Computed properties of Ti2NiPtAl10 (I4/mmm)

This crystal was modelled from TiNiAl5 (P4/mmm) by replacing 50% of the Ni by Pt in an ordered pattern.

Method
We optimised the atoms and lattice with plane-wave r2SCAN in our DFT code, keeping the symmetry. For comparison we relaxed it with the hybrid HSE06 (our DFT code), PBEsol (our DFT code) and the machine-learned potential PET-OMat-S.

Computing times, on virtual CPUs of a shared AMD EPYC server
Method | k-points | One run
r2SCAN (our DFT code) | 6×6×6 | 46 s on 1 CPU
r2SCAN (VASP) | 6×6×6 | not given
PBEsol (our DFT code) | 6×6×6 | 27 s on 1 CPU
MS-PBEl (VASP) | 6×6×6 | not given
r2SCAN+rVV10 (our DFT code) | 6×6×6 | 35 s on 1 CPU
HSEsol (our DFT code) | 6×6×6 | 63 s on 6 CPUs
HSE06 (our DFT code) | 6×6×6 | 68 s on 6 CPUs
PET-OMat-S | n/a | under 1 s on 1 CPU
PBEsol+DMFT (w2dynamics) | 6×6×6 | not given
One run is the wall time to compute the 14-atom cell from scratch, at fixed geometry with those k-points, plus any analysis of its bands, orbitals and charges, which differs between methods. DMFT's k-points and times are for primitive cells, which can have fewer atoms, and one run covers its bands and all the iterations of its loop.

The properties listed below are for a state with no moment on Ni. HSE06 tends to make a metal's bands too wide and its moments too large, so a GGA is often nearer to measurement. The density of states is a broadened average over interpolated bands, and can be 20% or more from the value at the Fermi level itself. The k-mesh alone can make changes of about 3% in the density of states, so its trend here is hardly resolved.

Structure
data_Ti2NiPtAl10
_symmetry_space_group_name_H-M 'I4/mmm'
_symmetry_Int_Tables_number 139
_cell_length_a 5.817
_cell_length_b 5.817
_cell_length_c 13.056
_cell_angle_alpha 90
_cell_angle_beta 90
_cell_angle_gamma 90
loop_
_atom_site_label
_atom_site_fract_x
_atom_site_fract_y
_atom_site_fract_z
Al1 0 0.5 0.25
Al2 0.2575 0.2575 0.1049
Ti1 0 0 0.2473
Pt1 0 0 0
Ni1 0 0 0.5

Properties
Property | r2SCAN | HSE06 | PBEsol | PET-OMat-S
Formation energy (eV/atom) | −0.520 | −0.534 | −0.475 | −0.478
Volume per atom (Å³) | 15.78 | 15.76 | 15.70 | 16.09
Bulk modulus (GPa) | n/a | 122 | 119 | 110
Density of states within 0.4 eV of E_F (states/eV per atom) | 0.45 | 0.37 | 0.50 | n/a
Shear modulus (GPa) | n/a | 59 | 60 | 55
Debye temperature from elasticity (K) | n/a | 472 | 473 | 455

It has no band gap in r2SCAN. It has none in HSEsol or HSE06 either. The force field EAM disagrees on the shear modulus, giving 22 GPa. Dynamical mean-field theory (PBEsol+DMFT in w2dynamics; U = 8.5 eV and J = 0.93 eV on Ni d; U = 3.7 eV and J = 0.57 eV on Ti d) describes the paramagnet at 600 K. Such results depend on U and J. The paramagnet is a Fermi liquid. It has a mass enhancement of 1.1 and no large unscreened d moment.

Stability
At 0 K, PBEsol finds no imaginary vibration at the zone centre.